Magnetic moments of Ca2Ni7ZnP3 (I-4m2)

The starting structure is that of Eu2Pt7ZnP3 (I-4m2), with Pt replaced by Ni, and Eu replaced by Ca.

VASP relaxed the atoms and the lattice in PBE, with PBE PAW potentials (P, Ca_pv, Ni_pv, Zn), a 520 eV cutoff, Gaussian smearing of 0.1 eV and 7×7×7 k-points along the computed cell's own vectors. The spins are collinear and spin–orbit coupling is left out, so no moment has an orbital part. An atom's moment is the part within a sphere round it, so the atoms' moments needn't add up to the cell's.

Computing times, on virtual CPUs of a shared server
Method | k-points | Work | Runs | Total CPU time
PBE (VASP) | 7×7×7 | 1 cell of 13 atoms, relaxed | 7 | 7.3 h
A total includes any relaxation, mostly from another method's geometry, and further runs for band edges, spin states, other properties or references, whose cells and meshes can differ.

The PBE formation energy is against the pure elements, each relaxed by the same method, and has no fitted corrections. In a test on known compounds, such values lay typically 0.05 eV per atom from measured enthalpies, and over 0.18 in one case of ten. It doesn't show whether the crystal is stable against other compounds.

The crystal is tetragonal (I-4m2). Its 13-atom cell in fractional coordinates:
a, b, c = 3.878, 3.878, 12.369 Å; α, β, γ = 99.02°, 80.98°, 90°
P 0.8848 0.1152 0.2304
P 0.1152 0.8848 0.7696
P 0.25 0.25 0.5
Ca 0.6609 0.3391 0.6782
Ca 0.3391 0.6609 0.3218
Ni 0.4341 0.0659 0.1319
Ni 0.9334 0.5666 0.1332
Ni 0.5666 0.9334 0.8668
Ni 0.0659 0.4341 0.8681
Ni 0.7914 0.2086 0.4172
Ni 0.2086 0.7914 0.5828
Ni 0 0 0
Zn 0.5 0.5 0

Spin moments in μB, in the same order of atoms:
PBE: 0.00 0.00 0.00 0.00 0.00 0.00 0.00 0.00 0.00 0.00 0.00 0.00 0.00

Net spin moment of the 13-atom cell: PBE gives 0.00 μB
Formation energy: PBE gives −0.637 eV/atom
Volume: PBE gives 13.95 Å³ per atom

In PBE the state given has no atom with a moment of 0.1 μB or more, and no gap or one of under 0.1 eV. Its spins started with sizes of 1.5 μB on Ni. The crystal was first relaxed from a start with parallel spins, and two other patterns of signs were then tried at that geometry. Both ended with much the same moments as the first. An order that wasn't tried may lie lower. The relaxation kept the symmetry of the atoms and their starting spins. Any distortions of under 0.02 Å were then averaged out.